Relaxed structures: LiGdSe2

In LiGdSe2, every Gd atom was replaced by Y, In, Dy or Ho. Each began in the structure of LiGdSe2, and the atoms and the lattice relaxed within its symmetry.

LiHoSe2 (R-3m), spin-polarized, relaxed in PBEsol (VASP):
{"group": "R-3m", "cell": {"a": 3.998, "c": 19.102}, "sites": [["Ho", "3a", 0, 0, 0], ["Li", "3b", 0, 0, 0.5], ["Se", "6c", 0, 0, 0.248]]}

LiInSe2 (R-3m), held on the lattice of LiGdSe2, relaxed in PBEsol (VASP):
{"group": "R-3m", "cell": {"a": 4.057, "c": 19.11}, "sites": [["In", "3a", 0, 0, 0], ["Li", "3b", 0, 0, 0.5], ["Se", "6c", 0, 0, 0.2528]]}
